Relaxed structures: YAgAl

In YAgAl, every Al atom was replaced by Ga or Cd. Each began in the structure of YAgAl, and the atoms and the lattice relaxed within its symmetry.

YAgAl (C2/m), relaxed in PBEsol (our DFT code):
{"group": "C2/m", "cell": {"a": 10.378, "b": 4.505, "c": 7.13, "beta": 131.16}, "sites": [["Ag", "4i", 0.1715, 0.5, 0.7218], ["Al", "4i", 0.1623, 0.5, 0.1077], ["Y", "4i", 0.0422, 0, 0.2988]]}

YAgAl (C2/m), relaxed in SCAN+rVV10 (VASP):
{"group": "C2/m", "cell": {"a": 10.414, "b": 4.473, "c": 7.171, "beta": 131.11}, "sites": [["Ag", "4i", 0.173, 0.5, 0.7241], ["Al", "4i", 0.162, 0.5, 0.103], ["Y", "4i", 0.0446, 0, 0.3025]]}

YAgAl (C2/m), relaxed in HSE06 (our DFT code):
{"group": "C2/m", "cell": {"a": 10.532, "b": 4.561, "c": 7.219, "beta": 131.28}, "sites": [["Ag", "4i", 0.1728, 0.5, 0.7233], ["Al", "4i", 0.1611, 0.5, 0.1116], ["Y", "4i", 0.0382, 0, 0.2936]]}

YAgGa (C2/m), relaxed in PBEsol (our DFT code):
{"group": "C2/m", "cell": {"a": 10.368, "b": 4.476, "c": 7.086, "beta": 131.97}, "sites": [["Ag", "4i", 0.1728, 0.5, 0.7229], ["Ga", "4i", 0.1588, 0.5, 0.1147], ["Y", "4i", 0.0368, 0, 0.293]]}

YAgGa (C2/m), relaxed in HSE06 (our DFT code):
{"group": "C2/m", "cell": {"a": 10.528, "b": 4.529, "c": 7.194, "beta": 131.95}, "sites": [["Ag", "4i", 0.173, 0.5, 0.7223], ["Ga", "4i", 0.1583, 0.5, 0.1175], ["Y", "4i", 0.0341, 0, 0.2894]]}

YAgCd (C2/m), relaxed in r2SCAN (our DFT code) (doubtful: it relaxed to a cell whose proportions differ from the given one's by over 8%):
{"group": "C2/m", "cell": {"a": 10.4, "b": 4.761, "c": 7.014, "beta": 127.22}, "sites": [["Ag", "4i", 0.1605, 0.5, 0.6909], ["Cd", "4i", 0.1693, 0.5, 0.1218], ["Y", "4i", 0.0388, 0, 0.2909]]}

YAgCd (C2/m), relaxed in SCAN+rVV10 (VASP):
{"group": "C2/m", "cell": {"a": 10.382, "b": 4.734, "c": 6.854, "beta": 127.32}, "sites": [["Ag", "4i", 0.1621, 0.5, 0.6864], ["Cd", "4i", 0.1685, 0.5, 0.1271], ["Y", "4i", 0.0333, 0, 0.2858]]}

YAgCd (C2/m), relaxed in HSE06 (our DFT code) (doubtful: it relaxed to a cell whose proportions differ from the given one's by over 8%):
{"group": "C2/m", "cell": {"a": 10.441, "b": 4.823, "c": 7.021, "beta": 127.24}, "sites": [["Ag", "4i", 0.1616, 0.5, 0.6909], ["Cd", "4i", 0.1697, 0.5, 0.1259], ["Y", "4i", 0.0367, 0, 0.2886]]}

YAgCd (C2/m), held on the lattice of YAgAl, relaxed in PBEsol (our DFT code):
{"group": "C2/m", "cell": {"a": 10.378, "b": 4.505, "c": 7.13, "beta": 131.16}, "sites": [["Ag", "4i", 0.1628, 0.5, 0.6989], ["Cd", "4i", 0.1647, 0.5, 0.0985], ["Y", "4i", 0.0515, 0, 0.3066]]}

YAgCd (C2/m), held on the lattice of YAgAl, relaxed in r2SCAN (our DFT code):
{"group": "C2/m", "cell": {"a": 10.498, "b": 4.541, "c": 7.217, "beta": 131.32}, "sites": [["Ag", "4i", 0.1625, 0.5, 0.7007], ["Cd", "4i", 0.1652, 0.5, 0.1019], ["Y", "4i", 0.0506, 0, 0.3049]]}

YAgCd (C2/m), held on the lattice of YAgAl, relaxed in HSE06 (our DFT code):
{"group": "C2/m", "cell": {"a": 10.533, "b": 4.561, "c": 7.219, "beta": 131.28}, "sites": [["Ag", "4i", 0.1626, 0.5, 0.701], ["Cd", "4i", 0.1658, 0.5, 0.1054], ["Y", "4i", 0.0487, 0, 0.3021]]}
